Relaxed structures: C2N2Se

In C2N2Se, every Se atom was replaced by O, S or Te. Each began in the structure of C2N2Se, and the atoms and the lattice relaxed within its symmetry.

C2N2Se (Cmce), relaxed in HSE06+D3 (VASP):
{"group": "Cmce", "cell": {"a": 8.888, "b": 7.19, "c": 13.306}, "sites": [["C", "16g", 0.1483, 0.1692, 0.6236], ["N", "16g", 0.2442, 0.061, 0.6228], ["Se", "8f", 0, 0.1494, 0.1247]]}

C2N2Se (Cmce), relaxed in r2SCAN+D3(BJ) (our DFT code):
{"group": "Cmce", "cell": {"a": 8.934, "b": 7.164, "c": 12.769}, "sites": [["C", "16g", 0.1486, 0.1694, 0.6233], ["N", "16g", 0.2449, 0.062, 0.622], ["Se", "8f", 0, 0.1495, 0.1249]]}

C2N2Se (Cmce), relaxed in r2SCAN+D4 (our DFT code):
{"group": "Cmce", "cell": {"a": 8.94, "b": 7.178, "c": 12.857}, "sites": [["C", "16g", 0.1485, 0.1692, 0.6233], ["N", "16g", 0.2448, 0.0619, 0.622], ["Se", "8f", 0, 0.1501, 0.1247]]}

C2N2O (Cmce), unstable to distortion according to a learned potential, relaxed in rVV10 (our DFT code):
{"group": "Cmce", "cell": {"a": 8.194, "b": 6.735, "c": 12.239}, "sites": [["C", "16g", 0.1374, 0.2205, 0.6233], ["N", "16g", 0.2373, 0.1398, 0.8809], ["O", "8f", 0, 0.1774, 0.1294]]}

C2N2O (Cmce), unstable to distortion according to a learned potential, relaxed in r2SCAN+D3(BJ) (our DFT code):
{"group": "Cmce", "cell": {"a": 8.129, "b": 6.797, "c": 12.343}, "sites": [["C", "16g", 0.1372, 0.2186, 0.6223], ["N", "16g", 0.2376, 0.1394, 0.8812], ["O", "8f", 0, 0.1817, 0.1274]]}

C2N2O (Cmce), unstable to distortion according to a learned potential, relaxed in r2SCAN+D4 (our DFT code):
{"group": "Cmce", "cell": {"a": 8.142, "b": 6.807, "c": 12.382}, "sites": [["C", "16g", 0.1369, 0.219, 0.6221], ["N", "16g", 0.2381, 0.1396, 0.8812], ["O", "8f", 0, 0.1813, 0.1267]]}

C2N2S (Cmce), relaxed in HSE06+D3 (VASP):
{"group": "Cmce", "cell": {"a": 8.868, "b": 7.06, "c": 12.999}, "sites": [["C", "16g", 0.1403, 0.1944, 0.6225], ["N", "16g", 0.2402, 0.0895, 0.6209], ["S", "8f", 0, 0.1439, 0.1247]]}

C2N2S (Cmce), relaxed in rVV10 (our DFT code):
{"group": "Cmce", "cell": {"a": 8.873, "b": 7.015, "c": 12.36}, "sites": [["C", "16g", 0.1422, 0.1945, 0.6225], ["N", "16g", 0.2435, 0.0889, 0.6203], ["S", "8f", 0, 0.1405, 0.1253]]}

C2N2S (Cmce), relaxed in r2SCAN+D3(BJ) (our DFT code):
{"group": "Cmce", "cell": {"a": 8.903, "b": 7.008, "c": 12.446}, "sites": [["C", "16g", 0.1407, 0.1956, 0.6224], ["N", "16g", 0.2412, 0.0913, 0.62], ["S", "8f", 0, 0.1415, 0.1258]]}

C2N2S (Cmce), relaxed in r2SCAN+D4 (our DFT code):
{"group": "Cmce", "cell": {"a": 8.908, "b": 7.024, "c": 12.534}, "sites": [["C", "16g", 0.1406, 0.1952, 0.6223], ["N", "16g", 0.241, 0.0911, 0.62], ["S", "8f", 0, 0.1422, 0.1253]]}

C2N2Te (Cmce), relaxed in HSE06+D3 (VASP):
{"group": "Cmce", "cell": {"a": 9.109, "b": 7.23, "c": 13.887}, "sites": [["C", "16g", 0.1543, 0.0796, 0.625], ["N", "16g", 0.2432, 0.0345, 0.3751], ["Te", "8f", 0, 0.2076, 0.1246]]}

C2N2Te (Cmce), relaxed in rVV10 (our DFT code):
{"group": "Cmce", "cell": {"a": 9.193, "b": 7.268, "c": 13.07}, "sites": [["C", "16g", 0.1564, 0.0991, 0.625], ["N", "16g", 0.2463, 0.0137, 0.3752], ["Te", "8f", 0, 0.1862, 0.1246]]}

C2N2Te (Cmce), relaxed in r2SCAN+D3(BJ) (our DFT code):
{"group": "Cmce", "cell": {"a": 9.164, "b": 7.175, "c": 13.273}, "sites": [["C", "16g", 0.1541, 0.0783, 0.6254], ["N", "16g", 0.2424, 0.0366, 0.3748], ["Te", "8f", 0, 0.2075, 0.125]]}

C2N2Te (Cmce), relaxed in r2SCAN+D4 (our DFT code):
{"group": "Cmce", "cell": {"a": 9.149, "b": 7.188, "c": 13.383}, "sites": [["C", "16g", 0.1543, 0.0785, 0.6254], ["N", "16g", 0.2426, 0.0364, 0.3748], ["Te", "8f", 0, 0.2074, 0.1251]]}

C2N2S (Cmce), held on the lattice of C2N2Se, relaxed in HSE06+D3 (VASP):
{"group": "Cmce", "cell": {"a": 8.886, "b": 7.192, "c": 13.305}, "sites": [["C", "16g", 0.1402, 0.1985, 0.6222], ["N", "16g", 0.24, 0.0955, 0.6208], ["S", "8f", 0, 0.1429, 0.1242]]}

C2N2S (Cmce), held on the lattice of C2N2Se, relaxed in rVV10 (our DFT code):
{"group": "Cmce", "cell": {"a": 8.875, "b": 7.227, "c": 12.664}, "sites": [["C", "16g", 0.1425, 0.1993, 0.6215], ["N", "16g", 0.2436, 0.0964, 0.6198], ["S", "8f", 0, 0.1406, 0.1237]]}

C2N2S (Cmce), held on the lattice of C2N2Se, relaxed in r2SCAN+D3(BJ) (our DFT code):
{"group": "Cmce", "cell": {"a": 8.934, "b": 7.164, "c": 12.769}, "sites": [["C", "16g", 0.1405, 0.1988, 0.6217], ["N", "16g", 0.2407, 0.0967, 0.6197], ["S", "8f", 0, 0.142, 0.1244]]}

C2N2S (Cmce), held on the lattice of C2N2Se, relaxed in r2SCAN+D4 (our DFT code):
{"group": "Cmce", "cell": {"a": 8.941, "b": 7.177, "c": 12.859}, "sites": [["C", "16g", 0.1404, 0.1983, 0.6215], ["N", "16g", 0.2405, 0.0964, 0.6197], ["S", "8f", 0, 0.1428, 0.1239]]}
